Relaxed structures: TiSi3O8

In TiSi3O8, every Si atom was replaced by Ge or Sn. Each began in the structure of TiSi3O8, and the atoms and the lattice relaxed within its symmetry.

TiSn3O8 (Immm), relaxed in PBE (Quantum ESPRESSO):
{"group": "Immm", "cell": {"a": 6.356, "b": 6.758, "c": 6.769}, "sites": [["O", "4g", 0, 0.2003, 0], ["O", "4h", 0, 0.304, 0.5], ["O", "8m", 0.2378, 0.5, 0.1895], ["Sn", "2c", 0, 0, 0.5], ["Sn", "4e", 0.2488, 0, 0], ["Ti", "2d", 0, 0.5, 0]]}

TiGe3O8 (Immm), held on the lattice of TiSi3O8, relaxed in PBE (Quantum ESPRESSO):
{"group": "Immm", "cell": {"a": 5.546, "b": 6.086, "c": 6.2}, "sites": [["Ge", "2d", 0, 0.5, 0], ["Ge", "4e", 0.2484, 0, 0], ["O", "4i", 0, 0, 0.1954], ["O", "4j", 0, 0.5, 0.3035], ["O", "8n", 0.2437, 0.2995, 0], ["Ti", "2c", 0, 0, 0.5]]}
